Relaxed structures: BaSrCo4P8

Hydrostatic pressure was applied to BaSrCo4P8. The atoms and the lattice relaxed at each pressure.

BaSrCo4P8 (P4/mmm), relaxed in SOGGA (VASP):
{"group": "P4/mmm", "cell": {"a": 6.527, "c": 5.356}, "sites": [["Ba", "1d", 0.5, 0.5, 0.5], ["Co", "4i", 0, 0.5, 0.2494], ["P", "4m", 0, 0.243, 0.5], ["P", "4n", 0.2565, 0.5, 0], ["Sr", "1a", 0, 0, 0]]}

BaSrCo4P8 (P4/mmm), at 3 GPa, relaxed in r2SCAN (VASP):
{"group": "P4/mmm", "cell": {"a": 6.524, "c": 5.382}, "sites": [["Ba", "1d", 0.5, 0.5, 0.5], ["Co", "4i", 0, 0.5, 0.2493], ["P", "4m", 0, 0.243, 0.5], ["P", "4n", 0.2562, 0.5, 0], ["Sr", "1a", 0, 0, 0]]}

BaSrCo4P8 (P4/mmm), at 3 GPa, relaxed in PBEsol (VASP):
{"group": "P4/mmm", "cell": {"a": 6.503, "c": 5.338}, "sites": [["Ba", "1d", 0.5, 0.5, 0.5], ["Co", "4i", 0, 0.5, 0.2494], ["P", "4m", 0, 0.2429, 0.5], ["P", "4n", 0.2565, 0.5, 0], ["Sr", "1a", 0, 0, 0]]}

BaSrCo4P8 (P4/mmm), at 3 GPa, relaxed in SOGGA (VASP):
{"group": "P4/mmm", "cell": {"a": 6.479, "c": 5.315}, "sites": [["Ba", "1d", 0.5, 0.5, 0.5], ["Co", "4i", 0, 0.5, 0.2494], ["P", "4m", 0, 0.2427, 0.5], ["P", "4n", 0.2568, 0.5, 0], ["Sr", "1a", 0, 0, 0]]}

BaSrCo4P8 (P4/mmm), at 6 GPa, relaxed in r2SCAN (VASP):
{"group": "P4/mmm", "cell": {"a": 6.477, "c": 5.342}, "sites": [["Ba", "1d", 0.5, 0.5, 0.5], ["Co", "4i", 0, 0.5, 0.2493], ["P", "4m", 0, 0.2426, 0.5], ["P", "4n", 0.2566, 0.5, 0], ["Sr", "1a", 0, 0, 0]]}

BaSrCo4P8 (P4/mmm), at 6 GPa, relaxed in PBEsol (VASP):
{"group": "P4/mmm", "cell": {"a": 6.457, "c": 5.3}, "sites": [["Ba", "1d", 0.5, 0.5, 0.5], ["Co", "4i", 0, 0.5, 0.2494], ["P", "4m", 0, 0.2426, 0.5], ["P", "4n", 0.2568, 0.5, 0], ["Sr", "1a", 0, 0, 0]]}

BaSrCo4P8 (P4/mmm), at 6 GPa, relaxed in SOGGA (VASP):
{"group": "P4/mmm", "cell": {"a": 6.436, "c": 5.277}, "sites": [["Ba", "1d", 0.5, 0.5, 0.5], ["Co", "4i", 0, 0.5, 0.2494], ["P", "4m", 0, 0.2424, 0.5], ["P", "4n", 0.2571, 0.5, 0], ["Sr", "1a", 0, 0, 0]]}

BaSrCo4P8 (P4/mmm), at 12 GPa, relaxed in r2SCAN (VASP):
{"group": "P4/mmm", "cell": {"a": 6.397, "c": 5.275}, "sites": [["Ba", "1d", 0.5, 0.5, 0.5], ["Co", "4i", 0, 0.5, 0.2493], ["P", "4m", 0, 0.2421, 0.5], ["P", "4n", 0.257, 0.5, 0], ["Sr", "1a", 0, 0, 0]]}

BaSrCo4P8 (P4/mmm), at 12 GPa, relaxed in PBEsol (VASP):
{"group": "P4/mmm", "cell": {"a": 6.378, "c": 5.234}, "sites": [["Ba", "1d", 0.5, 0.5, 0.5], ["Co", "4i", 0, 0.5, 0.2494], ["P", "4m", 0, 0.2422, 0.5], ["P", "4n", 0.2572, 0.5, 0], ["Sr", "1a", 0, 0, 0]]}

BaSrCo4P8 (P4/mmm), at 12 GPa, relaxed in SOGGA (VASP):
{"group": "P4/mmm", "cell": {"a": 6.358, "c": 5.21}, "sites": [["Ba", "1d", 0.5, 0.5, 0.5], ["Co", "4i", 0, 0.5, 0.2494], ["P", "4m", 0, 0.2421, 0.5], ["P", "4n", 0.2575, 0.5, 0], ["Sr", "1a", 0, 0, 0]]}
